Triclinic BaAg2SnSe3Te from first principles

The starting structure is a calculated one from the Open Quantum Materials Database.

Method
Structure relaxed by r2SCAN in the program VASP. Relaxed separately: the hybrid HSE06 (VASP) and PBEsol (VASP).

Computing times, on virtual CPUs of a shared Intel Xeon server
Method | k-points | One run
r2SCAN (VASP) | 5×5×5 | not given
PBEsol (VASP) | 5×5×5 | not given
MS-B86bl (VASP) | 5×5×5 | not given
MS2 (GPAW) | 5×5×5 | 6.8 min on 8 CPUs
HSE06 (VASP) | 2×2×2 | not given
ωB97X (VASP) | 3×3×3 | not given
One run is the wall time to compute the 8-atom cell from scratch, at fixed geometry with those k-points, plus any analysis of its bands, orbitals and charges, which differs between methods. Semilocal runs correct the energies, forces and stresses of HSE06 (VASP) for a coarse k-mesh, and a single run's time leaves them out.

Spin-orbit coupling is left out of the properties listed below, though the crystal holds Te. Optical values are for the mean permittivity over polarisations, from direct transitions, broadened by 0.1 eV or more, and lack excitons, local fields and phonons. They have a k-mesh of their own (8×8×8), which can leave them a few per cent off. The onset of absorption is not the band gap. In tests on known crystals, it was typically 23% too low in PBEsol and 8% too low in r2SCAN. The HSE06 k-mesh is coarse, which can put its gap about 0.1 eV off.

Properties
Method | Band gap (eV) | Formation energy (eV/atom) | Volume per atom (Å³) | Onset of strong absorption (10 per μm), in eV
r2SCAN | 0.51 | −0.812 | 30.14 | 2.12
HSE06 | 1.08 | −0.817 | 30.33 | n/a
PBEsol | n/a | −0.652 | 28.46 | n/a

In r2SCAN the gap is direct; the valence edge is mainly Se p and Ag d; the conduction edge is mainly Sn s and Se p. ωB97X typically makes a semiconductor's gap 4.2 eV too wide. The hybrid ωB97X in the program VASP disagrees on the band gap, giving 5.09 eV. All-electron WC in the program FLEUR disagrees on the band gap, giving 0.19 eV.

Stability
At 0 K, the machine-learned potential SevenNet-0 finds no imaginary vibration in a supercell of 64 atoms.

Structure
The crystal is triclinic (P1). Its primitive cell in JSON:
{"lattice_angstrom": [[-1.2828, 6.6418, -0.0377], [6.7367, 0.0028, 0.0139], [-2.967, -3.1303, -5.3779]], "species": ["Se", "Se", "Se", "Ag", "Ag", "Sn", "Te", "Ba"], "fractional": [[0.1653, 0.0828, 0.5318], [0.2017, 0.7192, 0.9014], [0.5438, 0.6595, 0.4868], [0.0033, 0.004, 0.0044], [0.3336, 0.3705, 0.0069], [0.1916, 0.7077, 0.5228], [0.8055, 0.3178, 0.0954], [0.6674, 0.1818, 0.4879]]}